Relaxed structures: CaNi4Sn2

Films of CaNi4Sn2 with (101) faces were cut to different thicknesses. Each has the bulk's composition, and bare surfaces. The in-plane lattice was held at the bulk's, and all atoms relaxed.

The (101) surface of CaNi4Sn2 (I4/mcm), 5.4 Å film, relaxed in r2SCAN:
14
Lattice="6.661 0.0106 0 -2.2795 6.2588 0 0 0 18.1506" pbc="T T F"
Ni 5.384 1.016 6.8
Sn 1.038 0.202 7.367
Sn 4.181 3.13 7.478
Ca 0.959 3.591 7.478
Ni 3.445 0.734 8.219
Ni 3.155 5.4 8.324
Ni 5.74 1.581 9.032
Ni -1.151 4.543 9.119
Ni 1.434 0.724 9.827
Ni 1.144 5.391 9.932
Ca 3.63 2.533 10.673
Sn 0.408 2.995 10.673
Sn 3.551 5.923 10.784
Ni -0.795 5.108 11.351

The (101) surface of CaNi4Sn2 (I4/mcm), 5.4 Å film, relaxed in PBEsol:
14
Lattice="6.6288 0.0038 0 -2.2749 6.2262 0 0 0 18.1506" pbc="T T F"
Ni 5.349 1.005 6.796
Sn 1.025 0.203 7.377
Sn 4.15 3.113 7.476
Ca 0.948 3.575 7.508
Ni 3.421 0.726 8.216
Ni 3.123 5.363 8.321
Ni 5.711 1.576 9.025
Ni -1.15 4.51 9.126
Ni 1.437 0.722 9.829
Ni 1.139 5.36 9.934
Ca 3.612 2.511 10.643
Sn 0.41 2.973 10.675
Sn 3.536 5.883 10.774
Ni -0.789 5.081 11.355

The (101) surface of CaNi4Sn2 (I4/mcm), 8.1 Å film, relaxed in r2SCAN:
21
Lattice="6.661 0.0106 0 -2.2795 6.2588 0 0 0 20.8662" pbc="T T F"
Ni 6.124 1.157 6.771
Sn 4.424 2.95 7.173
Ca 1.072 3.939 7.519
Ni 3.705 5.267 7.57
Sn 1.552 0.495 8.132
Ni 4.097 0.574 8.062
Ni -0.577 1.894 8.954
Ni -1.348 4.398 9.198
Sn 3.173 5.801 9.973
Ni 0.62 5.642 10.123
Ca 3.489 2.336 10.433
Ni 0.918 0.768 10.744
Sn 0.19 3.22 10.894
Ni 4.808 4.762 11.668
Ni 2.192 4.624 11.912
Sn 0.146 6.143 12.734
Ni 1.625 2.301 12.805
Ca 5.825 0.618 13.348
Ni -0.494 3.535 13.296
Sn 3.744 3.426 13.693
Ni 1.476 4.406 14.095

The (101) surface of CaNi4Sn2 (I4/mcm), 8.1 Å film, relaxed in PBEsol:
21
Lattice="6.6288 0.0038 0 -2.2749 6.2262 0 0 0 20.8662" pbc="T T F"
Ni 6.085 1.161 6.773
Sn 4.374 2.93 7.19
Ca 1.054 3.924 7.559
Ni 3.67 5.242 7.573
Sn 1.532 0.502 8.137
Ni 4.068 0.562 8.071
Ni -0.588 1.892 8.962
Ni -1.35 4.376 9.2
Sn 3.155 5.769 9.975
Ni 0.613 5.617 10.118
Ca 3.47 2.32 10.433
Ni 0.919 0.766 10.748
Sn 0.189 3.206 10.891
Ni 4.782 4.726 11.666
Ni 2.188 4.589 11.905
Sn 0.154 6.102 12.729
Ni 1.614 2.278 12.795
Ca 5.807 0.602 13.307
Ni -0.484 3.508 13.293
Sn 3.732 3.379 13.676
Ni 1.483 4.377 14.093

The (101) surface of CaNi4Sn2 (I4/mcm), 10.9 Å film, relaxed in r2SCAN:
28
Lattice="6.661 0.0106 0 -2.2795 6.2588 0 0 0 23.5818" pbc="T T F"
Ni 6.034 1.027 6.791
Sn 4.327 2.81 7.17
Ca 0.984 3.804 7.516
Ni 3.621 5.134 7.602
Sn 1.468 0.383 8.087
Ni 4.016 0.434 8.071
Ni 5.983 1.807 8.988
Ni -1.416 4.271 9.177
Sn 3.077 5.674 10.007
Ni 0.534 5.519 10.071
Ca 3.372 2.264 10.39
Ni 0.85 0.679 10.658
Sn 0.126 3.097 10.975
Ni 4.827 4.668 11.603
Ni 2.056 4.519 11.979
Sn 0.096 6.079 12.607
Ni 1.652 2.239 12.924
Ca 5.79 0.664 13.192
Ni -0.312 3.657 13.511
Sn 3.806 3.513 13.575
Ni 1.638 4.905 14.404
Ni 3.179 1.121 14.594
Sn 1.034 2.534 15.495
Ni 5.147 2.494 15.511
Ni 3.262 4.053 15.98
Ca -0.762 5.372 16.066
Sn 4.836 0.118 16.412
Ni 3.128 1.901 16.791

The (101) surface of CaNi4Sn2 (I4/mcm), 10.9 Å film, relaxed in PBEsol:
28
Lattice="6.6288 0.0038 0 -2.2749 6.2262 0 0 0 23.5818" pbc="T T F"
Ni 5.985 1.035 6.802
Sn 4.265 2.792 7.195
Ca 0.955 3.792 7.56
Ni 3.575 5.111 7.61
Sn 1.44 0.392 8.101
Ni 3.979 0.427 8.087
Ni 5.935 1.8 9.002
Ni -1.427 4.25 9.184
Sn 3.052 5.646 10.014
Ni 0.518 5.493 10.071
Ca 3.35 2.25 10.403
Ni 0.845 0.683 10.671
Sn 0.117 3.085 10.979
Ni 4.791 4.639 11.603
Ni 2.049 4.49 11.979
Sn 0.095 6.04 12.603
Ni 1.641 2.216 12.911
Ca 5.766 0.652 13.179
Ni -0.307 3.631 13.511
Sn 3.788 3.483 13.567
Ni 1.639 4.874 14.397
Ni 3.181 1.103 14.58
Sn 1.047 2.506 15.481
Ni 5.137 2.475 15.495
Ni 3.265 4.018 15.972
Ca -0.743 5.333 16.022
Sn 4.85 0.11 16.386
Ni 3.13 1.868 16.78

The (101) surface of CaNi4Sn2 (I4/mcm), 13.6 Å film, relaxed in r2SCAN:
35
Lattice="6.661 0.0106 0 -2.2795 6.2588 0 0 0 26.2974" pbc="T T F"
Ni 6.103 1.109 6.767
Sn 4.398 2.893 7.165
Ca 1.048 3.88 7.513
Ni 3.687 5.219 7.583
Sn 1.535 0.46 8.086
Ni 4.083 0.513 8.053
Ni -0.613 1.857 8.966
Ni -1.36 4.36 9.186
Sn 3.146 5.744 9.991
Ni 0.611 5.595 10.07
Ca 3.441 2.336 10.39
Ni 0.915 0.734 10.66
Sn 0.169 3.166 10.937
Ni 4.844 4.726 11.644
Ni 2.114 4.568 11.947
Sn 0.149 6.143 12.626
Ni 1.702 2.295 12.862
Ca 5.781 0.745 13.149
Ni -0.302 3.695 13.435
Sn 3.845 3.56 13.671
Ni 1.691 4.864 14.35
Ni 3.18 1.223 14.653
Sn 1.042 2.555 15.36
Ni 5.163 2.43 15.637
Ca -0.861 5.343 15.908
Ni 3.172 3.806 16.227
Sn 2.44 6.237 16.306
Ni 2.69 1.53 17.112
Ni 0.082 1.371 17.331
Sn 4.693 2.918 18.211
Ni 3.867 5.33 18.245
Ni 4.04 0.306 18.714
Ca 1.411 3.626 18.784
Sn 1.613 0.174 19.132
Ni 6.012 1.172 19.531

The (101) surface of CaNi4Sn2 (I4/mcm), 13.6 Å film, relaxed in PBEsol:
35
Lattice="6.6288 0.0038 0 -2.2749 6.2262 0 0 0 26.2974" pbc="T T F"
Ni 6.056 1.118 6.785
Sn 4.339 2.878 7.195
Ca 1.022 3.869 7.567
Ni 3.643 5.197 7.596
Sn 1.507 0.471 8.106
Ni 4.047 0.508 8.074
Ni -0.629 1.861 8.987
Ni -1.372 4.341 9.199
Sn 3.121 5.719 10.004
Ni 0.595 5.573 10.075
Ca 3.417 2.325 10.407
Ni 0.908 0.741 10.679
Sn 0.157 3.158 10.95
Ni 4.804 4.699 11.652
Ni 2.107 4.543 11.952
Sn 0.143 6.106 12.626
Ni 1.687 2.275 12.854
Ca 5.753 0.736 13.149
Ni -0.308 3.669 13.443
Sn 3.82 3.536 13.671
Ni 1.677 4.843 14.346
Ni 3.172 1.203 14.646
Sn 1.047 2.536 15.348
Ni 5.148 2.414 15.618
Ca -0.856 5.311 15.89
Ni 3.165 3.778 16.223
Sn 2.433 6.2 16.293
Ni 2.683 1.506 17.098
Ni 0.099 1.352 17.311
Sn 4.689 2.884 18.192
Ni 3.85 5.282 18.224
Ni 4.038 0.284 18.702
Ca 1.418 3.593 18.731
Sn 1.621 0.141 19.102
Ni 6.007 1.152 19.513
